Relaxed structures: CuGaO2

Biaxial strain was applied to CuGaO2 in the (0001) plane. Positive strain is tensile. The atoms and the rest of the lattice relaxed, so that the only stress is the imposed one.

CuGaO2 (R-3m), -1% biaxial strain in the (0001) plane, relaxed in PBEsol (VASP):
{"group": "R-3m", "cell": {"a": 2.944, "c": 17.217}, "sites": [["Cu", "3a", 0, 0, 0], ["Ga", "3b", 0, 0, 0.5], ["O", "6c", 0, 0, 0.1072]]}

CuGaO2 (R-3m), -1% biaxial strain in the (0001) plane, relaxed in LDA (Quantum ESPRESSO) (doubtful):
{"group": "R-3m", "cell": {"a": 2.905, "c": 17.037}, "sites": [["Cu", "3a", 0, 0, 0], ["Ga", "3b", 0, 0, 0.5], ["O", "6c", 0, 0, 0.1069]]}

CuGaO2 (R-3m), +1% biaxial strain in the (0001) plane, relaxed in PBEsol (VASP):
{"group": "R-3m", "cell": {"a": 3.004, "c": 17.069}, "sites": [["Cu", "3a", 0, 0, 0], ["Ga", "3b", 0, 0, 0.5], ["O", "6c", 0, 0, 0.108]]}

CuGaO2 (R-3m), +1% biaxial strain in the (0001) plane, relaxed in LDA (Quantum ESPRESSO) (doubtful):
{"group": "R-3m", "cell": {"a": 2.964, "c": 16.886}, "sites": [["Cu", "3a", 0, 0, 0], ["Ga", "3b", 0, 0, 0.5], ["O", "6c", 0, 0, 0.1077]]}

CuGaO2 (R-3m), +2% biaxial strain in the (0001) plane, relaxed in PBEsol (VASP):
{"group": "R-3m", "cell": {"a": 3.033, "c": 16.995}, "sites": [["Cu", "3a", 0, 0, 0], ["Ga", "3b", 0, 0, 0.5], ["O", "6c", 0, 0, 0.1084]]}

CuGaO2 (R-3m), +2% biaxial strain in the (0001) plane, relaxed in LDA (Quantum ESPRESSO) (doubtful):
{"group": "R-3m", "cell": {"a": 2.993, "c": 16.82}, "sites": [["Cu", "3a", 0, 0, 0], ["Ga", "3b", 0, 0, 0.5], ["O", "6c", 0, 0, 0.1081]]}

CuGaO2 (R-3m), +2% biaxial strain in the (0001) plane, other dimensions held, relaxed in PBEsol (VASP):
{"group": "R-3m", "cell": {"a": 3.033, "c": 17.143}, "sites": [["Cu", "3a", 0, 0, 0], ["Ga", "3b", 0, 0, 0.5], ["O", "6c", 0, 0, 0.1082]]}

CuGaO2 (R-3m), +2% biaxial strain in the (0001) plane, other dimensions held, relaxed in LDA (Quantum ESPRESSO) (doubtful):
{"group": "R-3m", "cell": {"a": 2.993, "c": 16.965}, "sites": [["Cu", "3a", 0, 0, 0], ["Ga", "3b", 0, 0, 0.5], ["O", "6c", 0, 0, 0.1079]]}
